Relaxed structures: SnPt2S3Se3

One point defect at a time was put into SnPt2S3Se3: Pt vacancy (next to 6 S); Sn interstitial. The perfect cell has 36 atoms. Its lattice was held, and the atoms relaxed.

A neutral Pt vacancy (next to 6 S) in SnPt2S3Se3 (P3m1), 36-atom cell, relaxed in r2SCAN+D3(BJ) (VASP):
{"group": "P3m1", "cell": {"a": 7.329, "c": 16.465}, "sites": [["Pt", "1a", 0, 0, 0.9686], ["Pt", "3d", 0.5005, 0.001, 0.9672], ["Pt", "3d", 0.5008, 0.0016, 0.678], ["S", "1b", "1/3", "2/3", 0.6075], ["S", "1c", "2/3", "1/3", 0.0423], ["S", "1c", "2/3", "1/3", 0.7481], ["S", "3d", 0.1682, 0.3364, 0.04], ["S", "3d", 0.1772, 0.3543, 0.7535], ["S", "3d", 0.351, 0.1755, 0.6052], ["Se", "1b", "1/3", "2/3", 0.2568], ["Se", "1b", "1/3", "2/3", 0.8821], ["Se", "1c", "2/3", "1/3", 0.4618], ["Se", "3d", 0.1641, 0.3282, 0.4538], ["Se", "3d", 0.3325, 0.1663, 0.8896], ["Se", "3d", 0.338, 0.169, 0.256], ["Sn", "1a", 0, 0, 0.3515], ["Sn", "3d", 0.0013, 0.5006, 0.3567]]}

A neutral Pt vacancy (next to 6 S) in SnPt2S3Se3 (P3m1), 36-atom cell, relaxed in rev-vdW-DF2 (VASP):
{"group": "P3m1", "cell": {"a": 7.402, "c": 15.974}, "sites": [["Pt", "1a", 0, 0, 0.9745], ["Pt", "3d", 0.5006, 0.0012, 0.6773], ["Pt", "3d", 0.5008, 0.0015, 0.9738], ["S", "1b", "1/3", "2/3", 0.6042], ["S", "1c", "2/3", "1/3", 0.0507], ["S", "1c", "2/3", "1/3", 0.75], ["S", "3d", 0.1678, 0.3357, 0.0481], ["S", "3d", 0.1764, 0.3529, 0.7542], ["S", "3d", 0.3546, 0.1773, 0.6008], ["Se", "1b", "1/3", "2/3", 0.2477], ["Se", "1b", "1/3", "2/3", 0.8865], ["Se", "1c", "2/3", "1/3", 0.4644], ["Se", "3d", 0.1634, 0.3268, 0.4538], ["Se", "3d", 0.3328, 0.1664, 0.8928], ["Se", "3d", 0.3385, 0.1692, 0.2458], ["Sn", "1a", 0, 0, 0.3454], ["Sn", "3d", 0.0011, 0.5006, 0.3519]]}

A neutral Sn interstitial in SnPt2S3Se3 (P3m1), 36-atom cell, relaxed in r2SCAN+D3(BJ) (VASP):
{"group": "P3m1", "cell": {"a": 7.329, "c": 16.465}, "sites": [["Pt", "1a", 0, 0, 0.6795], ["Pt", "1a", 0, 0, 0.9634], ["Pt", "3d", 0.0004, 0.5002, 0.6804], ["Pt", "3d", 0.5027, 0.0054, 0.9694], ["S", "1b", "1/3", "2/3", 0.6097], ["S", "1c", "2/3", "1/3", 0.044], ["S", "1c", "2/3", "1/3", 0.75], ["S", "3d", 0.166, 0.332, 0.0411], ["S", "3d", 0.1662, 0.3325, 0.7501], ["S", "3d", 0.3354, 0.1677, 0.6092], ["Se", "1b", "1/3", "2/3", 0.2521], ["Se", "1b", "1/3", "2/3", 0.8917], ["Se", "1c", "2/3", "1/3", 0.4515], ["Se", "3d", 0.1662, 0.3324, 0.4541], ["Se", "3d", 0.3367, 0.1683, 0.8881], ["Se", "3d", 0.3482, 0.1741, 0.251], ["Sn", "1a", 0, 0, 0.1507], ["Sn", "1a", 0, 0, 0.3571], ["Sn", "3d", 0.0066, 0.5033, 0.3556]]}

A neutral Sn interstitial in SnPt2S3Se3 (P3m1), 36-atom cell, relaxed in rev-vdW-DF2 (VASP):
{"group": "P3m1", "cell": {"a": 7.402, "c": 15.974}, "sites": [["Pt", "1a", 0, 0, 0.6795], ["Pt", "1a", 0, 0, 0.9624], ["Pt", "3d", 0.0005, 0.5002, 0.6802], ["Pt", "3d", 0.5026, 0.0051, 0.9685], ["S", "1b", "1/3", "2/3", 0.6072], ["S", "1c", "2/3", "1/3", 0.0451], ["S", "1c", "2/3", "1/3", 0.7518], ["S", "3d", 0.1664, 0.3327, 0.7518], ["S", "3d", 0.1672, 0.3343, 0.0415], ["S", "3d", 0.3352, 0.1676, 0.607], ["Se", "1b", "1/3", "2/3", 0.2481], ["Se", "1b", "1/3", "2/3", 0.8881], ["Se", "1c", "2/3", "1/3", 0.4578], ["Se", "3d", 0.1665, 0.3329, 0.4608], ["Se", "3d", 0.3368, 0.1684, 0.8847], ["Se", "3d", 0.3569, 0.1784, 0.2465], ["Sn", "1a", 0, 0, 0.1519], ["Sn", "1a", 0, 0, 0.3595], ["Sn", "3d", 0.0074, 0.5037, 0.3573]]}
